Cubic NbCo3C4 from first principles

NbCo3C4 was derived from NbB (Pnma) by replacing B by C, then replacing 75% of the Nb by Co in an ordered pattern.

How was it computed?
Our DFT code relaxed the cell in r2SCAN, with our DFT code's soft PAW datasets, plane waves to 500 eV, Gaussian smearing of 0.1 eV. A copy was also relaxed with the hybrid HSE06 (our DFT code), PBEsol (our DFT code) and the machine-learned potential PET-OMat-S.

Computing times, on virtual CPUs of a shared Intel Xeon server
Method | k-points | One run
r2SCAN (our DFT code) | 8×8×8 | 86 s on 1 CPU
PBEsol (our DFT code) | 8×8×8 | 36 s on 1 CPU
r2SCAN+rVV10 (VASP) | 8×8×8 | not given
HSE06 (our DFT code) | 7×7×7 | 2.4 min on 2 CPUs
RPA@PBEsol (VASP) | n/a | not given
PET-OMat-S | n/a | under 1 s on 1 CPU
PBEsol+DMFT (w2dynamics) | 16×16×16 | not given
One run is the wall time to compute the 8-atom cell from scratch, at fixed geometry with those k-points, plus any analysis of its bands, orbitals and charges, which differs between methods. The RPA's time for a cell covers about twenty starts of its program, on the primitive cell and several k-meshes, which count as one run. DMFT's k-points and times are for primitive cells, which can have fewer atoms, and one run covers its bands and all the iterations of its loop.

A machine-learned potential finds that this structure, once disturbed, distorts and gains at least 120 meV per atom. The properties listed below are for a state with no moment on Co. The formation energy's elemental references include diamond-cubic C. HSE06 tends to make a metal's bands too wide and its moments too large, so a GGA is often nearer to measurement. The density of states is a broadened average over interpolated bands, and can be 20% or more from the value at the Fermi level itself.

What does the calculation predict?
Property | r2SCAN | HSE06 | PBEsol | PET-OMat-S
Formation energy (eV/atom) | 0.534 | 0.689 | 0.500 | 0.568
Volume per atom (Å³) | 8.96 | 8.83 | 8.78 | 9.13
Bulk modulus (GPa) | 294 | 289 | 307 | 256
Density of states within 0.4 eV of E_F (states/eV per atom) | 0.44 | 0.31 | 0.47 | n/a
Shear modulus (GPa) | 152 | 161 | 142 | 105
Debye temperature from elasticity (K) | 725 | 743 | 700 | 608

It has no band gap in r2SCAN, and the states at the Fermi level are mainly Co d and C p. It has none in HSE06 either. Dynamical mean-field theory (PBEsol+DMFT in w2dynamics; U = 7.3 eV and J = 0.88 eV on Co d; U = 3 eV and J = 0.48 eV on Nb d) describes the paramagnet at 600 K. Such results depend on U and J. The paramagnet is a Fermi liquid. It has a mass enhancement of 1.2 and no large unscreened d moment.

What is known of its stability?
At 0 K, PBEsol finds it unstable, with imaginary vibration at the zone centre (down to 338i cm⁻¹). In r2SCAN it is unstable against its elements. The RPA's numerical error is about 5 meV per atom in a crystal with a clear gap and 15 in one without (40 in a magnetic metal), or at times three times that, so it doesn't resolve smaller differences. Its formation energies count from magnetic elements whose own energies can be 0.1 to 0.2 eV per atom off. In RPA@PBEsol (VASP), at the r2SCAN geometry and so with some strain energy, this crystal's formation energy from the elements is 0.575 eV/atom.

Where are the atoms?
The crystal is cubic, Pm-3m (No. 221), with a = 4.154 Å. Its sites are C 3d (0, 0, 1/2), 1b (1/2, 1/2, 1/2); Co 3c (0, 1/2, 1/2); Nb 1a (0, 0, 0).